Relaxed structures: FeCu4S4

A uniaxial stress strained FeCu4S4 along [001]. Positive strain is tensile. Indices refer to the conventional cell of the ordered crystal (I-42m). The atoms and the rest of the lattice relaxed, so that the only stress is the imposed one.

FeCu4S4 (I-42m), spin-polarized, relaxed in HISS:
{"group": "I-42m", "cell": {"a": 5.398, "c": 10.569}, "sites": [["Cu", "4c", 0, 0.5, 0], ["Cu", "4e", 0, 0, 0.2574], ["Fe", "2a", 0, 0, 0], ["S", "8i", 0.2424, 0.2424, 0.8755]]}

FeCu4S4 (I-42m), +1% uniaxial strain along [001], spin-polarized, relaxed in r2SCAN:
{"group": "I-42m", "cell": {"a": 5.314, "c": 10.635}, "sites": [["Cu", "4c", 0, 0.5, 0], ["Cu", "4e", 0, 0, 0.2529], ["Fe", "2a", 0, 0, 0], ["S", "8i", 0.2473, 0.2473, 0.8748]]}

FeCu4S4 (I-42m), +1% uniaxial strain along [001], spin-polarized, relaxed in PBEsol:
{"group": "I-42m", "cell": {"a": 5.241, "c": 10.53}, "sites": [["Cu", "4c", 0, 0.5, 0], ["Cu", "4e", 0, 0, 0.251], ["Fe", "2a", 0, 0, 0], ["S", "8i", 0.2489, 0.2489, 0.8746]]}

FeCu4S4 (I-42m), +1% uniaxial strain along [001], spin-polarized, relaxed in HISS:
{"group": "I-42m", "cell": {"a": 5.378, "c": 10.675}, "sites": [["Cu", "4c", 0, 0.5, 0], ["Cu", "4e", 0, 0, 0.2563], ["Fe", "2a", 0, 0, 0], ["S", "8i", 0.2428, 0.2428, 0.8759]]}

FeCu4S4 (I-42m), +1% uniaxial strain along [001], spin-polarized, relaxed in HSE06:
{"group": "I-42m", "cell": {"a": 5.382, "c": 10.72}, "sites": [["Cu", "4c", 0, 0.5, 0], ["Cu", "4e", 0, 0, 0.2547], ["Fe", "2a", 0, 0, 0], ["S", "8i", 0.2441, 0.2441, 0.8757]]}

FeCu4S4 (I-42m), +2% uniaxial strain along [001], spin-polarized, relaxed in r2SCAN:
{"group": "I-42m", "cell": {"a": 5.295, "c": 10.74}, "sites": [["Cu", "4c", 0, 0.5, 0], ["Cu", "4e", 0, 0, 0.2519], ["Fe", "2a", 0, 0, 0], ["S", "8i", 0.2477, 0.2477, 0.8751]]}

FeCu4S4 (I-42m), +2% uniaxial strain along [001], spin-polarized, relaxed in PBEsol:
{"group": "I-42m", "cell": {"a": 5.222, "c": 10.635}, "sites": [["Cu", "4c", 0, 0.5, 0], ["Cu", "4e", 0, 0, 0.25], ["Fe", "2a", 0, 0, 0], ["S", "8i", 0.2494, 0.2494, 0.8749]]}

FeCu4S4 (I-42m), +2% uniaxial strain along [001], spin-polarized, relaxed in HISS:
{"group": "I-42m", "cell": {"a": 5.36, "c": 10.781}, "sites": [["Cu", "4c", 0, 0.5, 0], ["Cu", "4e", 0, 0, 0.2553], ["Fe", "2a", 0, 0, 0], ["S", "8i", 0.2432, 0.2432, 0.8762]]}

FeCu4S4 (I-42m), +2% uniaxial strain along [001], spin-polarized, relaxed in HSE06:
{"group": "I-42m", "cell": {"a": 5.363, "c": 10.827}, "sites": [["Cu", "4c", 0, 0.5, 0], ["Cu", "4e", 0, 0, 0.2536], ["Fe", "2a", 0, 0, 0], ["S", "8i", 0.2445, 0.2445, 0.876]]}

FeCu4S4 (I-42m), +3% uniaxial strain along [001], spin-polarized, relaxed in r2SCAN:
{"group": "I-42m", "cell": {"a": 5.276, "c": 10.845}, "sites": [["Cu", "4c", 0, 0.5, 0], ["Cu", "4e", 0, 0, 0.2511], ["Fe", "2a", 0, 0, 0], ["S", "8i", 0.2481, 0.2481, 0.8753]]}

FeCu4S4 (I-42m), +3% uniaxial strain along [001], spin-polarized, relaxed in PBEsol:
{"group": "I-42m", "cell": {"a": 5.203, "c": 10.739}, "sites": [["Cu", "4c", 0, 0.5, 0], ["Cu", "4e", 0, 0, 0.2491], ["Fe", "2a", 0, 0, 0], ["S", "8i", 0.2498, 0.2498, 0.8751]]}

FeCu4S4 (I-42m), +3% uniaxial strain along [001], spin-polarized, relaxed in HISS:
{"group": "I-42m", "cell": {"a": 5.342, "c": 10.886}, "sites": [["Cu", "4c", 0, 0.5, 0], ["Cu", "4e", 0, 0, 0.2544], ["Fe", "2a", 0, 0, 0], ["S", "8i", 0.2435, 0.2435, 0.8766]]}

FeCu4S4 (I-42m), +3% uniaxial strain along [001], spin-polarized, relaxed in HSE06:
{"group": "I-42m", "cell": {"a": 5.345, "c": 10.933}, "sites": [["Cu", "4c", 0, 0.5, 0], ["Cu", "4e", 0, 0, 0.2527], ["Fe", "2a", 0, 0, 0], ["S", "8i", 0.2448, 0.2448, 0.8764]]}

FeCu4S4 (I-42m), +3% uniaxial strain along [001], other dimensions held, spin-polarized, relaxed in r2SCAN:
{"group": "I-42m", "cell": {"a": 5.333, "c": 10.845}, "sites": [["Cu", "4c", 0, 0.5, 0], ["Cu", "4e", 0, 0, 0.2516], ["Fe", "2a", 0, 0, 0], ["S", "8i", 0.2467, 0.2467, 0.8756]]}

FeCu4S4 (I-42m), +3% uniaxial strain along [001], other dimensions held, spin-polarized, relaxed in PBEsol:
{"group": "I-42m", "cell": {"a": 5.261, "c": 10.739}, "sites": [["Cu", "4c", 0, 0.5, 0], ["Cu", "4e", 0, 0, 0.2497], ["Fe", "2a", 0, 0, 0], ["S", "8i", 0.2484, 0.2484, 0.8754]]}

FeCu4S4 (I-42m), +3% uniaxial strain along [001], other dimensions held, spin-polarized, relaxed in HISS:
{"group": "I-42m", "cell": {"a": 5.397, "c": 10.886}, "sites": [["Cu", "4c", 0, 0.5, 0], ["Cu", "4e", 0, 0, 0.2547], ["Fe", "2a", 0, 0, 0], ["S", "8i", 0.2421, 0.2421, 0.8769]]}

FeCu4S4 (I-42m), +3% uniaxial strain along [001], other dimensions held, spin-polarized, relaxed in HSE06:
{"group": "I-42m", "cell": {"a": 5.401, "c": 10.933}, "sites": [["Cu", "4c", 0, 0.5, 0], ["Cu", "4e", 0, 0, 0.253], ["Fe", "2a", 0, 0, 0], ["S", "8i", 0.2435, 0.2435, 0.8767]]}
